Relaxed structures: Mg2Au3Ag3

In Mg2Au3Ag3, one Au atom in 12 (14-fold site) was replaced by Ni or Hg. All runs used one cell of 32 atoms, in which the atoms and the lattice relaxed.

Mg2Au3Ag3 (Immm), relaxed in HSE06:
{"group": "Immm", "cell": {"a": 4.781, "b": 4.79, "c": 12.38}, "sites": [["Ag", "2b", 0, 0.5, 0.5], ["Ag", "4i", 0, 0, 0.1242], ["Au", "2d", 0, 0.5, 0], ["Au", "4i", 0, 0, 0.3675], ["Mg", "4j", 0, 0.5, 0.2471]]}

Ni substituting for Au (14-fold site) in Mg2Au3Ag3 (Immm), 1 in 12, relaxed in r2SCAN:
32
Lattice="4.8033 4.7966 0 -4.8033 4.7966 0 4.8033 0 12.0173" pbc="T T T"
Ag 0 2.398 1.466
Ag 0 7.195 1.484
Au -2.402 4.797 1.611
Au 2.402 4.797 1.611
Mg 2.38 2.398 2.988
Mg 2.423 7.195 2.988
Mg 0 4.771 3.061
Mg 4.803 4.822 3.061
Au 0 7.195 4.379
Au 0 2.398 4.513
Ag -2.402 4.797 4.56
Ag 2.402 4.797 4.56
Ag 2.495 2.398 6.058
Au 4.803 4.662 6.079
Au 0 4.931 6.079
Ag 2.308 7.195 6.058
Ni 4.803 2.398 7.503
Ag 2.402 4.797 7.507
Ag 7.205 4.797 7.507
Au 4.803 7.195 7.569
Mg 4.803 4.745 8.938
Mg 0 4.848 8.938
Mg 2.452 2.398 9.001
Mg 2.352 7.195 9.001
Au 2.402 4.797 10.413
Au 7.205 4.797 10.413
Ag 4.803 2.398 10.456
Ag 4.803 7.195 10.49
Au 2.402 2.398 12.006
Ag 0 4.796 12.005
Ag 4.803 4.797 12.005
Au 2.402 7.195 12.006

Ni substituting for Au (14-fold site) in Mg2Au3Ag3 (Immm), 1 in 12, relaxed in PBEsol:
32
Lattice="4.7904 4.7847 0 -4.7904 4.7847 0 4.7904 0 11.7853" pbc="T T T"
Ag 0 2.392 1.45
Au -2.395 4.785 1.542
Au 2.395 4.785 1.542
Ag 0 7.177 1.457
Mg 2.379 2.392 2.936
Mg 2.411 7.177 2.936
Mg 0 4.766 2.992
Mg 4.79 4.804 2.992
Au 0 7.177 4.34
Au 0 2.392 4.445
Ag -2.395 4.785 4.463
Ag 2.395 4.785 4.463
Ag 2.478 2.392 5.936
Ag 2.313 7.177 5.936
Au 4.79 4.673 5.954
Au 0 4.897 5.954
Ni 4.79 2.392 7.316
Ag 2.395 4.785 7.364
Ag 7.186 4.785 7.364
Au 4.79 7.177 7.393
Mg 2.443 2.392 8.824
Mg 4.79 4.737 8.779
Mg 0 4.833 8.779
Mg 2.348 7.177 8.824
Au 2.395 4.785 10.248
Au 7.186 4.785 10.248
Ag 4.79 2.392 10.265
Ag 4.79 7.177 10.288
Au 2.396 2.392 11.776
Ag 0 4.785 11.776
Ag 4.79 4.784 11.776
Au 2.394 7.177 11.776

Ni substituting for Au (14-fold site) in Mg2Au3Ag3 (Immm), 1 in 12, relaxed in HSE06:
32
Lattice="4.8247 4.8139 0 -4.8247 4.8139 0 4.8247 0 12.0734" pbc="T T T"
Ag 0 2.407 1.488
Ag 0 7.221 1.502
Au -2.412 4.814 1.599
Au 2.412 4.814 1.599
Mg 2.396 2.407 2.999
Mg 2.429 7.221 2.999
Mg 0 4.793 3.075
Mg 4.825 4.834 3.075
Au 0 7.221 4.419
Au 0 2.407 4.539
Ag -2.412 4.814 4.57
Ag 2.412 4.814 4.57
Ag 2.512 2.407 6.086
Au 4.825 4.689 6.101
Au 0 4.939 6.101
Ag 2.312 7.221 6.086
Ag 2.412 4.814 7.549
Ag 7.237 4.814 7.549
Ni 4.825 2.407 7.573
Au 4.825 7.221 7.581
Mg 2.465 2.407 9.043
Mg 4.825 4.758 8.972
Mg 0 4.87 8.972
Mg 2.359 7.221 9.043
Ag 4.825 2.407 10.516
Au 2.412 4.814 10.474
Au 7.237 4.814 10.474
Ag 4.825 7.221 10.521
Au 2.409 2.407 12.063
Ag 0 4.81 12.061
Ag 4.825 4.818 12.061
Au 2.416 7.221 12.063

Hg substituting for Au (14-fold site) in Mg2Au3Ag3 (Immm), 1 in 12, relaxed in r2SCAN:
32
Lattice="4.7923 4.7906 0 -4.7923 4.7906 0 4.7923 0 12.2956" pbc="T T T"
Ag 0 0.016 0.007
Au -2.381 2.395 0.007
Au 2.381 2.395 0.007
Ag 0 4.774 0.007
Ag 0 2.395 1.521
Ag 0 7.186 1.503
Au -2.396 4.791 1.639
Au 2.396 4.791 1.639
Mg 2.409 2.395 3.029
Mg 2.383 7.186 3.029
Mg 0 4.805 3.1
Mg 4.792 4.776 3.1
Au 0 2.395 4.441
Au 0 7.186 4.511
Ag -2.396 4.791 4.624
Ag 2.396 4.791 4.624
Ag 2.322 2.395 6.128
Au 0 4.719 6.133
Au 4.792 4.862 6.133
Ag 2.47 7.186 6.128
Hg 4.792 2.395 7.663
Ag 2.396 4.791 7.666
Ag 7.188 4.791 7.666
Au 4.792 7.186 7.836
Mg 0 4.747 9.229
Mg 4.792 4.834 9.229
Mg 2.349 2.395 9.301
Mg 2.443 7.186 9.301
Au 2.396 4.791 10.659
Au 7.188 4.791 10.659
Ag 4.792 2.395 10.773
Ag 4.792 7.186 10.843

Hg substituting for Au (14-fold site) in Mg2Au3Ag3 (Immm), 1 in 12, relaxed in PBEsol:
32
Lattice="4.7802 4.7796 0 -4.7802 4.7796 0 4.7802 0 12.0458" pbc="T T T"
Ag 0 0.016 0.006
Au -2.375 2.39 0.005
Au 2.375 2.39 0.005
Ag 0 4.763 0.006
Ag 0 2.39 1.493
Ag 0 7.169 1.475
Au -2.39 4.78 1.567
Au 2.39 4.78 1.567
Mg 2.399 2.39 2.975
Mg 0 4.789 3.029
Mg 4.78 4.77 3.029
Mg 2.381 7.169 2.975
Au 0 2.39 4.402
Au 0 7.169 4.444
Ag -2.39 4.78 4.528
Ag 2.39 4.78 4.528
Ag 2.337 2.39 6.006
Au 0 4.728 6.01
Au 4.78 4.831 6.01
Ag 2.444 7.169 6.006
Hg 4.78 2.39 7.509
Ag 2.39 4.78 7.513
Ag 7.17 4.78 7.513
Au 4.78 7.169 7.625
Mg 0 4.733 9.045
Mg 4.78 4.827 9.045
Mg 2.341 2.39 9.101
Mg 2.439 7.169 9.101
Au 2.39 4.78 10.48
Au 7.17 4.78 10.48
Ag 4.78 2.39 10.55
Ag 4.78 7.169 10.616

Hg substituting for Au (14-fold site) in Mg2Au3Ag3 (Immm), 1 in 12, relaxed in HSE06:
32
Lattice="4.8035 4.7949 0 -4.8035 4.7949 0 4.8035 0 12.4079" pbc="T T T"
Ag 0 0.02 0.008
Au -2.384 2.397 0.007
Au 2.384 2.397 0.007
Ag 0 4.775 0.008
Ag 0 7.192 1.528
Ag 0 2.397 1.552
Au -2.402 4.795 1.636
Au 2.402 4.795 1.636
Mg 2.415 2.397 3.054
Mg 0 4.81 3.129
Mg 4.803 4.78 3.129
Mg 2.388 7.192 3.054
Au 0 2.397 4.495
Ag -2.402 4.795 4.65
Ag 2.402 4.795 4.65
Au 0 7.192 4.57
Ag 2.324 2.397 6.183
Au 0 4.724 6.187
Au 4.803 4.866 6.187
Ag 2.479 7.192 6.183
Hg 4.803 2.397 7.707
Ag 2.402 4.795 7.75
Ag 7.205 4.795 7.75
Au 4.803 7.192 7.893
Mg 0 4.749 9.315
Mg 4.803 4.841 9.315
Mg 2.352 2.397 9.39
Mg 2.452 7.192 9.39
Au 2.402 4.795 10.778
Au 7.205 4.795 10.778
Ag 4.803 2.397 10.855
Ag 4.803 7.192 10.937
